Relaxed structures from a DFT study of Sc on C's site in SiC (F-43m); Sc relaxed off the site, like an interstitial beside a vacancy

They can include metastable forms, forms that only their symmetry keeps from distorting, and reference structures, such as a clean host or a free molecule. Many lattices were held, and may come from another functional.

A supercell with the defect (31 C, 1 Sc and 32 Si atoms, charge +3), relaxed in r2SCAN:
64
Lattice="0 8.7081 0 -8.7081 0 0 0 0 8.7081" pbc="T T T"
Si -0.153 0.002 0
Si -6.541 6.535 0.013
Sc -6.571 1.089 1.089
C -3.236 1.09 1.088
C -5.41 3.27 1.075
C -1.114 3.285 1.059
C -7.617 5.444 1.088
C -3.251 5.444 1.088
C -5.409 7.618 1.101
C -1.114 7.604 1.116
Si -4.276 2.181 2.179
Si -0.153 2.178 2.176
Si -6.541 4.353 2.163
Si -2.18 4.36 2.178
Si -4.305 6.489 2.2
Si -0.016 6.505 2.177
Si -2.189 8.686 2.2
Si -6.162 8.2 2.686
C -7.616 3.206 3.203
C -5.409 1.077 3.268
C -1.114 1.062 3.283
C -3.261 3.271 3.269
C -5.451 5.423 3.266
C -1.094 5.429 3.261
C -7.681 7.541 3.346
C -3.257 7.602 3.285
Si -0.025 4.334 4.332
Si -0.016 0.001 4.381
Si -6.541 2.165 4.351
Si -2.18 2.181 4.358
Si -4.344 4.356 4.354
Si -6.538 6.465 4.421
Si -2.165 6.519 4.367
Si -4.305 8.686 4.397
C -7.617 1.09 5.442
C -3.251 1.09 5.442
C -5.451 3.269 5.42
C -1.094 3.264 5.427
C -7.659 5.444 5.442
C -3.266 5.444 5.442
C -5.451 7.62 5.464
C -1.094 7.625 5.457
Si -6.541 0.015 6.533
Si -2.18 0 6.526
Si -4.305 2.202 6.487
Si -0.016 2.18 6.502
Si -6.538 4.423 6.463
Si -2.165 4.37 6.516
Si -4.344 6.532 6.53
Si -0.025 6.554 6.552
C -7.682 3.349 7.538
C -5.41 1.103 7.616
C -1.114 1.119 7.601
C -3.257 3.287 7.599
C -5.451 5.466 7.618
C -1.094 5.459 7.623
C -3.261 7.617 7.615
C -7.616 7.683 7.681
Si -6.165 2.686 8.2
Si -4.276 -0.001 8.705
Si -2.189 2.203 8.683
Si -4.305 4.399 8.684
Si -0.016 4.384 8.706
Si -2.18 6.529 8.706

A supercell with the defect (107 C, 1 Sc and 108 Si atoms, charge +3), relaxed in r2SCAN:
216
Lattice="0 13.0622 0 -13.0622 0 0 0 0 13.0622" pbc="T T T"
Si -0.163 0.001 0.001
Si -8.707 8.705 -0.001
Si -0.003 8.707 0.002
Si -10.891 10.876 0.02
Si -6.516 10.874 0.001
Si -2.201 10.869 0.001
Sc -10.932 1.088 1.089
C -7.58 1.088 1.089
C -3.274 1.088 1.089
C -9.755 3.273 1.068
C -5.438 3.273 1.088
C -1.124 3.283 1.055
C -11.973 5.439 1.075
C -7.601 5.462 1.09
C -3.272 5.451 1.083
C -9.797 7.62 1.089
C -5.436 7.62 1.089
C -1.087 7.62 1.089
C -11.973 9.8 1.102
C -7.601 9.777 1.087
C -3.272 9.788 1.095
C -9.755 11.966 1.109
C -5.438 11.966 1.089
C -1.124 11.956 1.122
Si -8.62 2.179 2.179
Si -4.356 2.18 2.18
Si -0.163 2.176 2.176
Si -10.891 4.363 2.156
Si -6.516 4.365 2.176
Si -2.201 4.37 2.176
Si -8.707 6.534 2.177
Si -4.354 6.533 2.178
Si -0.003 6.532 2.175
Si -10.885 8.695 2.184
Si -6.518 8.69 2.185
Si -2.185 8.697 2.182
Si -8.638 10.832 2.205
Si -0.025 10.849 2.187
Si -4.359 10.87 2.185
Si -6.497 13.05 2.189
Si -2.224 13.044 2.195
Si -10.525 12.553 2.686
C -11.964 3.193 3.193
C -9.755 1.068 3.273
C -5.438 1.088 3.273
C -1.124 1.055 3.283
C -7.612 3.272 3.272
C -3.266 3.264 3.264
C -9.802 5.428 3.253
C -5.44 5.442 3.267
C -1.087 5.433 3.254
C -11.975 7.614 3.267
C -7.619 7.611 3.268
C -3.266 7.61 3.268
C -9.791 9.781 3.28
C -5.44 9.782 3.272
C -1.101 9.782 3.276
C -7.588 11.961 3.278
C -3.284 11.959 3.28
C -12.03 11.873 3.367
Si -0.017 4.338 4.338
Si -10.891 2.157 4.363
Si -6.516 2.176 4.365
Si -2.201 2.176 4.37
Si -8.712 4.356 4.355
Si -4.354 4.356 4.356
Si -10.886 6.524 4.35
Si -6.528 6.526 4.358
Si -2.18 6.525 4.355
Si -8.694 8.688 4.371
Si -4.35 8.697 4.362
Si -0.011 8.689 4.362
Si -6.509 10.864 4.376
Si -2.188 10.874 4.365
Si -8.638 13.034 4.408
Si -4.359 13.054 4.369
Si -0.025 13.052 4.39
Si -10.886 10.787 4.453
C -11.973 1.075 5.439
C -9.802 3.253 5.428
C -5.44 3.266 5.442
C -1.087 3.254 5.433
C -11.974 5.422 5.422
C -7.623 5.438 5.438
C -3.265 5.438 5.439
C -9.8 7.61 5.445
C -5.443 7.614 5.445
C -1.094 7.61 5.444
C -7.601 1.09 5.462
C -3.272 1.082 5.451
C -11.992 9.752 5.487
C -7.616 9.788 5.452
C -3.268 9.789 5.451
C -9.791 11.959 5.459
C -5.44 11.967 5.457
C -1.101 11.963 5.457
Si -8.707 2.178 6.534
Si -4.354 2.178 6.532
Si -0.003 2.175 6.532
Si -10.886 4.35 6.524
Si -6.528 4.358 6.526
Si -2.18 4.355 6.525
Si -8.703 6.529 6.529
Si -4.352 6.53 6.53
Si -0.006 6.525 6.524
Si -6.524 8.701 6.538
Si -2.18 8.703 6.536
Si -4.35 10.878 6.542
Si -10.885 13.056 6.544
Si -6.518 13.054 6.549
Si -2.185 13.058 6.542
Si -10.883 8.687 6.553
Si -8.694 10.868 6.552
Si -0.011 10.877 6.55
C -9.797 1.088 7.62
C -5.436 1.088 7.62
C -1.087 1.088 7.62
C -11.975 3.266 7.614
C -7.619 3.268 7.611
C -3.266 3.267 7.611
C -9.8 5.445 7.61
C -5.443 5.444 7.614
C -1.094 5.444 7.61
C -11.979 7.62 7.62
C -7.621 7.62 7.62
C -3.267 7.62 7.62
C -9.8 9.794 7.629
C -5.443 9.795 7.626
C -1.094 9.795 7.63
C -11.975 11.973 7.625
C -7.619 11.971 7.629
C -3.266 11.972 7.629
Si -8.707 0 8.705
Si -4.354 -0.001 8.707
Si -0.003 0.002 8.707
Si -10.885 2.184 8.695
Si -6.518 2.185 8.69
Si -2.185 2.182 8.697
Si -8.694 4.371 8.687
Si -4.35 4.362 8.697
Si -0.011 4.362 8.689
Si -6.524 6.538 8.701
Si -2.18 6.536 8.703
Si -10.883 6.553 8.687
Si -8.703 8.71 8.71
Si -4.352 8.709 8.709
Si -0.006 8.715 8.715
Si -10.886 10.889 8.715
Si -6.528 10.881 8.713
Si -2.18 10.884 8.714
C -11.973 1.102 9.8
C -7.601 1.087 9.777
C -3.272 1.095 9.788
C -9.791 3.28 9.781
C -5.44 3.272 9.783
C -1.101 3.276 9.782
C -11.992 5.487 9.752
C -7.616 5.451 9.788
C -3.268 5.45 9.789
C -9.8 7.629 9.795
C -5.443 7.625 9.795
C -1.094 7.629 9.796
C -11.974 9.817 9.817
C -7.623 9.801 9.801
C -3.265 9.801 9.801
C -9.802 11.986 9.812
C -5.44 11.973 9.798
C -1.087 11.985 9.806
Si -8.638 2.205 10.831
Si -0.025 2.187 10.849
Si -10.886 4.453 10.786
Si -10.891 0.021 10.876
Si -6.516 0.001 10.874
Si -2.201 0.001 10.869
Si -4.359 2.185 10.87
Si -6.509 4.376 10.863
Si -2.188 4.366 10.874
Si -4.35 6.542 10.877
Si -8.694 6.552 10.868
Si -0.011 6.55 10.877
Si -10.886 8.715 10.889
Si -6.528 8.713 10.881
Si -2.18 8.715 10.884
Si -8.712 10.884 10.884
Si -4.354 10.884 10.883
Si -0.017 10.902 10.901
C -12.03 3.366 11.873
C -9.755 1.109 11.966
C -5.438 1.089 11.966
C -1.124 1.122 11.957
C -7.588 3.278 11.961
C -3.284 3.28 11.959
C -9.791 5.458 11.96
C -5.44 5.457 11.967
C -1.101 5.457 11.963
C -11.975 7.625 11.973
C -7.619 7.628 11.971
C -3.266 7.629 11.972
C -9.802 9.812 11.986
C -5.44 9.797 11.973
C -1.087 9.806 11.985
C -11.964 12.046 12.046
C -7.612 11.967 11.967
C -3.266 11.975 11.976
Si -10.525 2.686 12.553
Si -6.497 2.19 13.05
Si -2.224 2.195 13.044
Si -8.638 4.408 13.034
Si -4.359 4.369 13.054
Si -0.025 4.39 13.052
Si -10.885 6.544 13.056
Si -6.518 6.55 13.054
Si -2.185 6.543 13.058
Si -4.354 8.707 13.061
Si -8.62 13.06 13.06
Si -4.356 13.059 13.059

A supercell with the defect (31 C, 1 Sc and 32 Si atoms, charge +3), relaxed in HSE06 with r2SCAN's correction to the forces for the k-mesh:
64
Lattice="0 8.6873 0 -8.6873 0 0 0 0 8.6873" pbc="T T T"
Si -0.15 0.021 0.002
Si -6.518 6.518 0.015
C -1.109 3.279 1.049
C -3.225 1.089 1.084
C -5.407 3.253 1.069
C -7.598 5.429 1.083
C -3.238 5.419 1.076
C -5.38 7.587 1.111
C -1.112 7.588 1.11
Sc -6.559 1.005 1.167
Si -4.265 2.178 2.166
Si -0.15 2.17 2.152
Si -6.524 4.34 2.154
Si -2.166 4.348 2.167
Si -4.27 6.455 2.187
Si -0.008 6.496 2.163
Si -2.181 8.668 2.191
Si -6.072 8.134 2.725
C -7.594 3.187 3.19
C -1.084 5.419 3.248
C -5.38 1.061 3.272
C -1.112 1.063 3.272
C -3.255 3.265 3.257
C -5.438 5.414 3.259
C -7.646 7.544 3.316
C -3.246 7.581 3.278
Si -6.518 2.157 4.342
Si -2.175 2.18 4.342
Si -4.33 4.346 4.344
Si -0.019 4.321 4.313
Si -0.008 0.009 4.364
Si -6.526 6.442 4.418
Si -2.151 6.503 4.356
Si -4.27 8.673 4.405
C -7.598 1.089 5.431
C -3.238 1.096 5.441
C -5.437 3.26 5.411
C -1.096 3.26 5.407
C -7.645 5.433 5.426
C -3.257 5.433 5.427
C -5.438 7.601 5.446
C -1.084 7.611 5.441
Si -6.516 4.413 6.446
Si -6.524 0.018 6.52
Si -2.166 0.006 6.511
Si -4.304 2.199 6.484
Si -0.017 2.185 6.477
Si -2.162 4.361 6.498
Si -4.33 6.516 6.514
Si -0.019 6.546 6.538
C -7.671 3.369 7.491
C -5.407 1.104 7.606
C -1.109 1.123 7.58
C -3.256 3.279 7.581
C -5.437 5.449 7.599
C -1.096 5.452 7.6
C -3.255 7.603 7.594
C -7.594 7.669 7.673
Si -6.271 2.604 8.256
Si -4.265 0.006 8.681
Si -2.185 2.202 8.657
Si -4.304 4.376 8.661
Si -0.017 4.382 8.675
Si -2.175 6.517 8.68

A supercell with the defect (31 C, 1 Sc and 32 Si atoms, charge +3), relaxed in HSE06 with r2SCAN's correction to the forces for the k-mesh:
64
Lattice="0 8.6873 0 -8.6873 0 0 0 0 8.6873" pbc="T T T"
Si -0.153 0.006 0.004
Si -6.521 6.519 0.014
Sc -6.549 1.085 1.087
C -3.226 1.085 1.087
C -5.394 3.261 1.068
C -1.11 3.274 1.057
C -7.598 5.429 1.087
C -3.24 5.429 1.087
C -5.394 7.596 1.105
C -1.11 7.583 1.117
Si -4.263 2.174 2.172
Si -0.153 2.168 2.166
Si -6.521 4.342 2.156
Si -2.171 4.347 2.172
Si -4.289 6.471 2.193
Si -0.013 6.487 2.173
Si -2.183 8.663 2.196
Si -6.159 8.189 2.67
C -7.596 3.19 3.192
C -5.394 1.067 3.263
C -1.11 1.055 3.276
C -3.254 3.26 3.262
C -5.437 5.41 3.26
C -1.09 5.412 3.255
C -7.661 7.515 3.344
C -3.251 7.58 3.279
Si -6.521 2.158 4.34
Si -2.171 2.174 4.346
Si -4.331 4.346 4.344
Si -0.02 4.32 4.318
Si -6.521 6.446 4.414
Si -2.157 6.502 4.357
Si -4.289 8.666 4.389
Si -0.013 8.686 4.372
C -7.598 1.085 5.431
C -3.24 1.085 5.431
C -5.437 3.258 5.412
C -1.09 3.253 5.414
C -7.644 5.429 5.431
C -3.258 5.429 5.431
C -5.437 7.599 5.449
C -1.09 7.604 5.447
Si -6.521 4.415 6.444
Si -6.521 0.016 6.518
Si -2.171 0 6.512
Si -4.289 2.195 6.469
Si -0.013 2.175 6.485
Si -2.157 4.359 6.5
Si -4.331 6.516 6.514
Si -0.02 6.541 6.539
C -7.661 3.342 7.517
C -5.394 1.103 7.598
C -1.11 1.115 7.585
C -3.251 3.277 7.582
C -5.437 5.447 7.601
C -1.09 5.445 7.606
C -3.254 7.597 7.599
C -7.596 7.667 7.669
Si -6.159 2.672 8.187
Si -4.263 -0.001 8.685
Si -2.183 2.198 8.662
Si -4.289 4.391 8.665
Si -0.013 4.374 8.684
Si -2.171 6.514 8.685

A supercell with the defect (31 C, 1 Sc and 32 Si atoms, charge +3), relaxed in PBEsol with r2SCAN's correction to the forces for the k-mesh:
64
Lattice="0 8.7165 0 -8.7165 0 0 0 0 8.7165" pbc="T T T"
Si -0.141 0.008 0.006
Si -6.547 6.545 0.011
Sc -6.543 1.089 1.09
C -3.237 1.089 1.09
C -5.42 3.259 1.082
C -1.114 3.284 1.062
C -7.623 5.447 1.09
C -3.255 5.447 1.09
C -5.42 7.635 1.099
C -1.114 7.61 1.119
Si -4.274 2.185 2.183
Si -0.141 2.173 2.171
Si -6.547 4.353 2.166
Si -2.178 4.362 2.181
Si -4.308 6.494 2.202
Si -0.014 6.511 2.178
Si -2.189 8.693 2.203
Si -6.137 8.181 2.715
C -7.628 3.206 3.208
C -5.42 1.08 3.261
C -1.114 1.061 3.286
C -3.264 3.274 3.276
C -5.459 5.425 3.269
C -1.096 5.433 3.265
C -7.693 7.55 3.345
C -3.261 7.607 3.289
Si -0.026 4.334 4.333
Si -0.014 0.001 4.385
Si -6.547 2.168 4.351
Si -2.178 2.183 4.36
Si -4.348 4.36 4.358
Si -6.545 6.468 4.427
Si -2.165 6.525 4.371
Si -4.308 8.694 4.401
C -7.623 1.089 5.449
C -3.255 1.089 5.449
C -5.459 3.267 5.426
C -1.096 3.263 5.435
C -7.678 5.447 5.449
C -3.271 5.447 5.449
C -5.459 7.626 5.471
C -1.096 7.63 5.463
Si -6.547 0.013 6.543
Si -4.308 2.204 6.492
Si -0.014 2.18 6.509
Si -6.545 4.429 6.467
Si -2.165 4.373 6.523
Si -4.348 6.537 6.535
Si -2.178 8.715 6.534
Si -0.026 6.563 6.561
C -5.42 1.098 7.637
C -1.114 1.117 7.612
C -7.693 3.344 7.552
C -3.261 3.287 7.609
C -5.459 5.469 7.628
C -1.096 5.461 7.632
C -3.264 7.619 7.621
C -7.628 7.688 7.69
Si -6.137 2.717 8.179
Si -2.189 2.205 8.691
Si -4.308 4.403 8.692
Si -0.014 4.386 8.716
Si -2.178 6.536 8.713
Si -4.274 8.713 8.711
